Relaxed structures: LiGaSe2

Shear strain was applied to LiGaSe2 between [1-100] and [0001]. The strain is the decrease of the right angle between them, in hundredths of a radian. Indices refer to the conventional cell of the ordered crystal (R3m). Only the atoms relaxed in the strained cells.

LiGaSe2 (R3m), +1.2% shear strain between [1-100] and [0001], relaxed in PBE (GPAW):
4
Lattice="-0.0022 -0.0005 -4.0554 3.5108 0.0215 -2.0298 -1.2098 -6.7992 2.0307" pbc="T T T"
Se -0.846 -5.134 -2.472
Ga 1.492 -4.035 -2.474
Se 1.487 -1.718 -2.475
Li 0.316 -1.069 -0.446

LiGaSe2 (R3m), +2.4% shear strain between [1-100] and [0001], relaxed in PBE (GPAW):
4
Lattice="-0.0022 -0.0005 -4.0554 3.5108 0.0426 -2.0299 -1.2506 -6.8062 2.0307" pbc="T T T"
Se -0.858 -5.139 -2.472
Ga 1.476 -4.026 -2.474
Se 1.467 -1.709 -2.474
Li 0.293 -1.067 -0.446

LiGaSe2 (R3m), +3.6% shear strain between [1-100] and [0001], relaxed in PBE (GPAW):
4
Lattice="-0.0022 -0.0005 -4.0554 3.5108 0.0637 -2.0299 -1.2913 -6.8132 2.0308" pbc="T T T"
Se -0.87 -5.144 -2.472
Ga 1.46 -4.017 -2.474
Se 1.446 -1.7 -2.474
Li 0.271 -1.065 -0.446
